Relaxed structures: Sn3SSe5

In a sheet of Sn3SSe5, a fraction x of the S atoms was replaced by Te. Every composition used one cell of 18 atoms with 2 of these sites, and the atoms and the in-plane lattice relaxed.

A sheet of Sn3SSe5, relaxed in r2SCAN (VASP):
18
Lattice="0 11.4305 0 -6.595 0 0 0 0 16.2132" pbc="T T F"
Se -2.208 0 6.526
Se -5.493 1.912 6.526
Se -2.195 3.803 6.526
Se -5.505 5.715 6.526
Se -2.195 7.628 6.526
Se -5.493 9.518 6.526
Sn -4.421 0 8.107
Sn -1.087 1.884 8.107
Sn -4.384 3.831 8.107
Sn -1.124 5.715 8.107
Sn -4.384 7.599 8.107
Sn -1.087 9.546 8.107
S -6.594 0 9.531
S -3.296 5.715 9.531
Se -3.297 1.905 9.689
Se -6.594 3.81 9.689
Se -6.594 7.62 9.689
Se -3.297 9.526 9.689

A sheet of Sn6TeSSe10, relaxed in r2SCAN (VASP):
18
Lattice="0 11.5485 0 -6.6562 0 0 0 0 16.2575" pbc="T T F"
Se -2.221 3.828 6.5
Se -5.557 5.774 6.478
Se -2.221 7.72 6.5
Se -2.208 0 6.595
Se -5.547 1.901 6.569
Se -5.547 9.648 6.569
Sn -1.144 5.774 8.045
Sn -1.107 1.967 8.138
Sn -4.442 3.884 8.074
Sn -4.442 7.664 8.074
Sn -1.107 9.582 8.138
Sn -4.398 0 8.166
S -3.328 5.774 9.468
Se -3.322 2.01 9.694
Se -0.003 3.927 9.655
Se -0.003 7.622 9.655
Se -3.322 9.539 9.694
Te -0.001 0 9.98

A sheet of Sn6TeSSe10, relaxed in PBEsol (VASP):
18
Lattice="0 11.4499 0 -6.5981 0 0 0 0 16.2575" pbc="T T F"
Se -2.206 3.793 6.487
Se -5.51 5.725 6.469
Se -2.206 7.657 6.487
Se -2.187 0 6.575
Se -5.495 1.881 6.555
Se -5.495 9.569 6.555
Sn -1.137 5.725 8.045
Sn -1.095 1.948 8.131
Sn -4.405 3.849 8.08
Sn -4.405 7.601 8.08
Sn -1.095 9.502 8.131
Sn -4.357 0 8.167
S -3.298 5.725 9.486
Se -3.289 1.989 9.709
Se -0.006 3.891 9.669
Se -0.006 7.559 9.669
Se -3.289 9.461 9.709
Te -0.004 0 9.984

A sheet of Sn3TeSe5, relaxed in r2SCAN (VASP):
18
Lattice="0 11.6617 0 -6.7274 0 0 0 0 16.2942" pbc="T T F"
Se -2.231 0 6.54
Se -5.614 1.933 6.54
Se -2.25 3.898 6.54
Se -5.595 5.831 6.54
Se -2.25 7.764 6.54
Se -5.614 9.729 6.54
Sn -4.45 0 8.102
Sn -1.139 1.974 8.102
Sn -4.502 3.857 8.102
Sn -1.086 5.831 8.102
Sn -4.502 7.805 8.102
Sn -1.139 9.687 8.102
Se -3.363 1.943 9.66
Se -6.726 3.887 9.66
Se -6.726 7.774 9.66
Se -3.363 9.718 9.66
Te -6.726 0 9.912
Te -3.362 5.831 9.912

A sheet of Sn3TeSe5, relaxed in PBEsol (VASP):
18
Lattice="0 11.5563 0 -6.6641 0 0 0 0 16.2942" pbc="T T F"
Se -2.208 0 6.526
Se -5.563 1.913 6.527
Se -2.231 3.865 6.527
Se -5.54 5.778 6.526
Se -2.231 7.691 6.527
Se -5.563 9.643 6.527
Sn -4.408 0 8.102
Sn -1.128 1.956 8.102
Sn -4.46 3.823 8.102
Sn -1.076 5.778 8.102
Sn -4.46 7.734 8.102
Sn -1.128 9.601 8.102
Se -3.331 1.926 9.676
Se -6.663 3.852 9.676
Se -6.663 7.704 9.676
Se -3.331 9.63 9.676
Te -6.662 0 9.92
Te -3.33 5.778 9.92
